Relaxed structures: PtCu2

Films of PtCu2 with (001) faces were cut to different thicknesses. Each has the bulk's composition, and bare surfaces. The in-plane lattice was held at the bulk's, and all atoms relaxed.

PtCu2 (I41/amd), relaxed in r2SCAN+SOC:
{"group": "I4_1/amd", "origin": 2, "cell": {"a": 3.704, "c": 22.418}, "sites": [["Cu", "8e", 0, 0.25, 0.1246], ["Cu", "8e", 0, 0.25, 0.793], ["Pt", "8e", 0, 0.25, 0.2943]]}

The (001) surface of PtCu2 (I41/amd), 5.6 Å film, relaxed in r2SCAN:
6
Lattice="3.7086 0 0 0 3.7086 0 0 0 16.6527" pbc="T T F"
Cu 1.854 0 6.542
Pt 0 1.854 6.519
Cu 0 0 8.326
Cu 1.854 1.854 8.326
Cu 1.854 0 10.111
Pt 0 1.854 10.134

The (001) surface of PtCu2 (I41/amd), 5.6 Å film, relaxed in PBEsol:
6
Lattice="3.6908 0 0 0 3.6908 0 0 0 16.6527" pbc="T T F"
Cu 1.845 0 6.548
Pt 0 1.845 6.526
Cu 0 0 8.326
Cu 1.845 1.845 8.326
Cu 1.845 0 10.105
Pt 0 1.845 10.127

The (001) surface of PtCu2 (I41/amd), 5.6 Å film, relaxed in r2SCAN+SOC:
6
Lattice="3.7044 0 0 0 3.7044 0 0 0 16.6527" pbc="T T F"
Cu 1.852 0 6.538
Pt 0 1.852 6.523
Cu 0 0 8.326
Cu 1.852 1.852 8.326
Cu 1.852 0 10.114
Pt 0 1.852 10.13

The (001) surface of PtCu2 (I41/amd), 11.1 Å film, relaxed in r2SCAN+SOC:
12
Lattice="3.7044 0 0 0 3.7044 0 0 0 22.2238" pbc="T T F"
Cu 1.852 0 6.509
Pt 0 1.852 6.52
Cu 0 0 8.295
Cu 1.852 1.852 8.295
Cu 1.852 0 10.149
Pt 0 1.852 10.124
Cu 0 0 12.075
Pt 1.852 1.852 12.1
Cu 1.852 0 13.929
Cu 0 1.852 13.929
Cu 0 0 15.715
Pt 1.852 1.852 15.704

The (001) surface of PtCu2 (I41/amd), 16.7 Å film, relaxed in r2SCAN:
18
Lattice="3.7086 0 0 0 3.7086 0 0 0 27.7949" pbc="T T F"
Cu 1.854 0 6.493
Pt 0 1.854 6.497
Cu 0 0 8.275
Cu 1.854 1.854 8.276
Cu 1.854 0 10.126
Pt 0 1.854 10.105
Cu 0 0 12.053
Pt 1.854 1.854 12.093
Cu 1.854 0 13.89
Cu 0 1.854 13.905
Cu 0 0 15.742
Pt 1.854 1.854 15.702
Pt 1.854 0 17.69
Cu 0 1.854 17.669
Cu 0 0 19.519
Cu 1.854 1.854 19.519
Pt 1.854 0 21.298
Cu 0 1.854 21.302

The (001) surface of PtCu2 (I41/amd), 16.7 Å film, relaxed in PBEsol:
18
Lattice="3.6908 0 0 0 3.6908 0 0 0 27.7949" pbc="T T F"
Cu 1.845 0 6.531
Pt 0 1.845 6.537
Cu 0 0 8.308
Cu 1.845 1.845 8.308
Cu 1.845 0 10.148
Pt 0 1.845 10.13
Cu 0 0 12.064
Pt 1.845 1.845 12.098
Cu 1.845 0 13.889
Cu 0 1.845 13.906
Cu 0 0 15.731
Pt 1.845 1.845 15.696
Cu 0 1.845 17.647
Pt 1.845 0 17.665
Cu 0 0 19.487
Cu 1.845 1.845 19.487
Pt 1.845 0 21.258
Cu 0 1.845 21.264

The (001) surface of PtCu2 (I41/amd), 16.7 Å film, relaxed in r2SCAN+SOC:
18
Lattice="3.7044 0 0 0 3.7044 0 0 0 27.7949" pbc="T T F"
Cu 1.852 0 6.491
Pt 0 1.852 6.499
Cu 0 0 8.276
Cu 1.852 1.852 8.277
Cu 1.852 0 10.128
Pt 0 1.852 10.106
Cu 0 0 12.052
Pt 1.852 1.852 12.09
Cu 1.852 0 13.89
Cu 0 1.852 13.905
Cu 0 0 15.743
Pt 1.852 1.852 15.705
Pt 1.852 0 17.689
Cu 0 1.852 17.667
Cu 0 0 19.519
Cu 1.852 1.852 19.518
Pt 1.852 0 21.296
Cu 0 1.852 21.304

The (001) surface of PtCu2 (I41/amd), 22.3 Å film, relaxed in r2SCAN:
24
Lattice="3.7086 0 0 0 3.7086 0 0 0 33.366" pbc="T T F"
Cu 1.854 0 6.469
Pt 0 1.854 6.474
Cu 0 0 8.252
Cu 1.854 1.854 8.252
Cu 1.854 0 10.101
Pt 0 1.854 10.081
Cu 0 0 12.03
Pt 1.854 1.854 12.067
Cu 1.854 0 13.866
Cu 0 1.854 13.883
Cu 0 0 15.718
Pt 1.854 1.854 15.683
Cu 0 1.854 17.648
Pt 1.854 0 17.683
Cu 0 0 19.483
Cu 1.854 1.854 19.5
Pt 1.854 0 21.299
Cu 0 1.854 21.336
Pt 0 0 23.285
Cu 1.854 1.854 23.265
Cu 1.854 0 25.114
Cu 0 1.854 25.114
Pt 0 0 26.892
Cu 1.854 1.854 26.897

The (001) surface of PtCu2 (I41/amd), 22.3 Å film, relaxed in PBEsol:
24
Lattice="3.6908 0 0 0 3.6908 0 0 0 33.366" pbc="T T F"
Cu 1.845 0 6.525
Pt 0 1.845 6.531
Cu 0 0 8.303
Cu 1.845 1.845 8.302
Cu 1.845 0 10.141
Pt 0 1.845 10.125
Cu 0 0 12.059
Pt 1.845 1.845 12.091
Cu 1.845 0 13.883
Cu 0 1.845 13.901
Cu 0 0 15.724
Pt 1.845 1.845 15.693
Cu 0 1.845 17.642
Pt 1.845 0 17.673
Cu 0 0 19.465
Cu 1.845 1.845 19.483
Pt 1.845 0 21.275
Cu 0 1.845 21.307
Pt 0 0 23.241
Cu 1.845 1.845 23.225
Cu 1.845 0 25.064
Cu 0 1.845 25.063
Pt 0 0 26.835
Cu 1.845 1.845 26.841

The (001) surface of PtCu2 (I41/amd), 22.3 Å film, relaxed in r2SCAN+SOC:
24
Lattice="3.7044 0 0 0 3.7044 0 0 0 33.366" pbc="T T F"
Cu 1.852 0 6.469
Pt 0 1.852 6.477
Cu 0 0 8.255
Cu 1.852 1.852 8.255
Cu 1.852 0 10.105
Pt 0 1.852 10.085
Cu 0 0 12.032
Pt 1.852 1.852 12.067
Cu 1.852 0 13.869
Cu 0 1.852 13.885
Cu 0 0 15.72
Pt 1.852 1.852 15.686
Cu 0 1.852 17.646
Pt 1.852 0 17.68
Cu 0 0 19.481
Cu 1.852 1.852 19.497
Pt 1.852 0 21.299
Cu 0 1.852 21.334
Pt 0 0 23.281
Cu 1.852 1.852 23.261
Cu 1.852 0 25.111
Cu 0 1.852 25.111
Pt 0 0 26.889
Cu 1.852 1.852 26.897
